Relaxed structures: InGa2AlSb4

The Al and In atoms of InGa2AlSb4 were arranged in different patterns on the sites that they share. All patterns used one cell of 16 atoms with 4 of these sites, and the atoms and the lattice relaxed.

InGa2AlSb4 (P1), relaxed in PBE (VASP):
16
Lattice="7.4137 2.2351 0.0009 0.003 8.9305 -0.0019 -1.348 -4.4673 7.6529" pbc="T T T"
In 0.013 0.001 0.006
In 0.015 4.467 0.005
Sb 2.825 4.466 0.506
Sb 2.827 8.931 0.505
Ga 3.387 2.234 1.956
Ga 3.389 6.7 1.956
Sb 6.031 2.233 2.48
Sb 6.033 6.698 2.479
Ga 6.74 4.466 3.821
Ga 6.741 8.932 3.82
Sb 1.988 2.232 4.298
Sb 1.989 6.697 4.297
Al 2.669 0 5.708
Al 2.671 4.465 5.707
Sb 5.333 0.001 6.095
Sb 5.335 4.466 6.095

InGa2AlSb4 (P1), P1 order with 60% unlike pairs, relaxed in PBE (VASP):
16
Lattice="7.4044 2.2364 -0.0022 -0.0027 8.9547 -0.0036 -1.3464 -4.48 7.6429" pbc="T T T"
In 0.004 0.021 0.017
Al 0.019 4.459 0.011
Sb 2.703 4.468 0.488
Sb 2.777 8.957 0.588
Ga 3.358 2.255 1.935
Ga 3.381 6.7 1.927
Sb 6.061 6.706 2.391
Sb 5.983 2.242 2.466
Ga 6.701 0.009 3.802
Ga 6.731 4.465 3.786
Sb 1.968 2.155 4.236
Sb 1.974 6.79 4.243
Al 2.661 0.006 5.72
In 2.702 4.467 5.703
Sb 5.346 0.076 6.149
Sb 5.499 4.391 6.17
